Computed properties of HfTaZr2Nb2N6 (P3m1)

HfTaZr2Nb2N6 was built from HfZrTiN3 (P3m1; itself made from HfN by substitution) by replacing Ti by Nb, then making a 1 + 1 superlattice of Hf and Ta (0001) planes.

How was it computed?
The geometry is from PBE (420 eV cutoff) under symmetry constraints. Values from the machine-learned potential PET-OMat-S and r2SCAN follow a separate relaxation.

Computing times, on virtual CPUs of a shared Intel Xeon (Granite Rapids) server
Method | k-points | One run
PBE | 11×11×2 | 1.7 min on 1 CPU
r2SCAN | 11×11×2 | 56 s on 1 CPU
PET-OMat-S | n/a | under 1 s on 1 CPU
One run is the wall time to compute the 12-atom cell from scratch, at fixed geometry with those k-points, plus any analysis of its bands, orbitals and charges, which differs between methods.

A machine-learned potential finds that this structure, once disturbed, distorts and gains at least 14 meV per atom. The density of states is a broadened average over interpolated bands, and can be 20% or more from the value at the Fermi level itself.

Where are the atoms?
Trigonal, P3m1 (No. 156), with a = 3.177 Å, c = 15.609 Å
N 1b (1/3, 2/3, 0.0897), 1b (1/3, 2/3, 0.5835), 1a (0, 0, 0.2537), 1a (0, 0, 0.7491), 1c (2/3, 1/3, 0.4103), 1c (2/3, 1/3, 0.9144)
Nb 1c (2/3, 1/3, 0.1691), 1c (2/3, 1/3, 0.6653)
Zr 1a (0, 0, 0.0035), 1a (0, 0, 0.4992)
Ta 1b (1/3, 2/3, 0.3316)
Hf 1b (1/3, 2/3, 0.8305)

What is known of its stability?
At 0 K, PET-OMat-S finds it unstable, with imaginary vibration in a supercell of 48 atoms (down to 171i cm⁻¹).

What does the calculation predict?
Property | PBE | PET-OMat-S | r2SCAN
Formation energy (eV/atom) | −1.326 | −1.384 | −1.507
Volume per atom (Å³) | 11.37 | 11.45 | 11.27
Bulk modulus (GPa) | n/a | 266 | n/a
Density of states within 0.4 eV of E_F (states/eV per atom) | 0.39 | n/a | 0.37

It has no band gap in PBE.